Relaxed structures: CTe2

The crystal structure of CTe2 at 2 GPa was changed from P42/mnm to P41212, Cmce, Pbcn or Pa-3. The composition was held, and the atoms and the lattice relaxed at 2 GPa within each structure's symmetry.

CTe2 (P42/mnm), at 2 GPa, relaxed in rVV10 (Quantum ESPRESSO) (doubtful: it relaxed to a cell whose proportions differ from the given one's by over 8%):
{"group": "P4_2/mnm", "cell": {"a": 5.688, "c": 5.614}, "sites": [["C", "2a", 0, 0, 0], ["Te", "4f", 0.2422, 0.2422, 0]]}

CTe2 (P42/mnm), at 2 GPa, relaxed in LDA (SIESTA):
{"group": "P4_2/mnm", "cell": {"a": 5.48, "c": 5.536}, "sites": [["C", "2a", 0, 0, 0], ["Te", "4f", 0.2485, 0.2485, 0]]}

CTe2 (P41212), at 2 GPa, relaxed in r2SCAN+rVV10 (our DFT code):
{"group": "P4_12_12", "cell": {"a": 5.702, "c": 8.475}, "sites": [["C", "4a", 0.1588, 0.8412, 0.75], ["Te", "8b", 0.2262, 0.2267, 0.7337]]}

CTe2 (P41212), at 2 GPa, relaxed in rVV10 (Quantum ESPRESSO):
{"group": "P4_12_12", "cell": {"a": 5.909, "c": 8.269}, "sites": [["C", "4a", 0.1519, 0.8481, 0.75], ["Te", "8b", 0.2194, 0.2316, 0.7404]]}

CTe2 (Cmce), at 2 GPa, relaxed in r2SCAN+rVV10 (our DFT code):
{"group": "Cmce", "cell": {"a": 6.384, "b": 6.013, "c": 8.799}, "sites": [["C", "4a", 0, 0, 0], ["Te", "8f", 0, 0.247, 0.8629]]}

CTe2 (Cmce), at 2 GPa, relaxed in rVV10 (Quantum ESPRESSO):
{"group": "Cmce", "cell": {"a": 6.397, "b": 6.014, "c": 8.792}, "sites": [["C", "4a", 0, 0, 0], ["Te", "8f", 0, 0.2457, 0.3588]]}

CTe2 (Cmce), at 2 GPa, relaxed in LDA (SIESTA):
{"group": "Cmce", "cell": {"a": 5.991, "b": 5.837, "c": 8.483}, "sites": [["C", "4a", 0, 0, 0], ["Te", "8f", 0, 0.2378, 0.3549]]}

CTe2 (Pbcn), at 2 GPa, relaxed in r2SCAN+rVV10 (our DFT code):
{"group": "Pbcn", "cell": {"a": 5.951, "b": 7.918, "c": 7.313}, "sites": [["C", "4c", 0, 0.3748, 0.75], ["Te", "8d", 0.236, 0.1378, 0.3972]]}

CTe2 (Pbcn), at 2 GPa, relaxed in rVV10 (Quantum ESPRESSO):
{"group": "Pbcn", "cell": {"a": 5.971, "b": 7.846, "c": 7.38}, "sites": [["C", "4c", 0, 0.3762, 0.75], ["Te", "8d", 0.2317, 0.1436, 0.4019]]}

CTe2 (Pbcn), at 2 GPa, relaxed in LDA (SIESTA):
{"group": "Pbcn", "cell": {"a": 5.929, "b": 7.029, "c": 7.312}, "sites": [["C", "4c", 0, 0.3781, 0.75], ["Te", "8d", 0.2347, 0.1487, 0.4055]]}

CTe2 (Pa-3), at 2 GPa, relaxed in r2SCAN+rVV10 (our DFT code):
{"group": "Pa-3", "cell": {"a": 7.147}, "sites": [["C", "4a", 0, 0, 0], ["Te", "8c", 0.1538, 0.1538, 0.1538]]}

CTe2 (Pa-3), at 2 GPa, relaxed in rVV10 (Quantum ESPRESSO):
{"group": "Pa-3", "cell": {"a": 7.152}, "sites": [["C", "4a", 0, 0, 0], ["Te", "8c", 0.1578, 0.1578, 0.1578]]}

CTe2 (Pa-3), at 2 GPa, relaxed in LDA (SIESTA):
{"group": "Pa-3", "cell": {"a": 6.948}, "sites": [["C", "4a", 0, 0, 0], ["Te", "8c", 0.1609, 0.1609, 0.1609]]}
